Monoclinic Sc2Ti2S7 from first principles

Sc2Ti2S7 was built from Sc2Ti2O7 (C2/m) by replacing O by S.

Method
PBEsol: plane-wave DFT (GPAW), gave the structure
HSE06: hybrid DFT (VASP), at the PBEsol geometry
LDA+U: plane-wave DFT (VASP; U = 4.2 eV on Ti d), relaxed for itself

Computing times, on virtual CPUs of a shared server
Method | k-points | One run
PBEsol (GPAW) | 4×4×4 | 4.4 min on 8 CPUs
LDA+U (VASP) | 4×4×4 | not given
revTPSS (VASP) | 4×4×4 | not given
HSE06 (VASP) | 2×2×2 | not given
One run is the wall time to compute the 11-atom cell from scratch, at fixed geometry with those k-points, plus any analysis of its bands, orbitals and charges, which differs between methods.

The formation energy's elemental references include the S8 molecule.

Properties
Property | Method and value
Band gap (eV) | PBEsol gives 0.64, HSE06 gives 1.44, LDA+U gives 0.75
Formation energy (eV/atom) | PBEsol gives −1.460
Volume per atom (Å³) | PBEsol gives 23.14, LDA+U gives 22.77
Harmonic-mean electron mass (m_e) | LDA+U gives 0.901
Harmonic-mean hole mass (m_e) | LDA+U gives 0.51

In PBEsol the gap is direct; the valence edge is mainly S p; the conduction edge is mainly Ti d. Local-orbital vdW-DF2 in the program SIESTA disagrees on the volume per atom, giving 25.34 Å³.

Stability
At 0 K, the machine-learned potential MACE-MPA-0 finds a vibration that is very soft or unstable.

Structure
The crystal is monoclinic (C2/m). Its primitive cell in fractional coordinates:
a, b, c = 6.616, 6.616, 6.305 Å; α, β, γ = 93.54°, 93.54°, 111.87°
S 0.415 0.0459 0.2188
S 0.0459 0.415 0.2188
S 0.4164 0.4164 0.7438
S 0 0 0.5
S 0.5836 0.5836 0.2562
S 0.9541 0.585 0.7812
S 0.585 0.9541 0.7812
Sc 0.3156 0.6844 0
Sc 0.6844 0.3156 0
Ti 0.2758 0.2758 0.3871
Ti 0.7242 0.7242 0.6129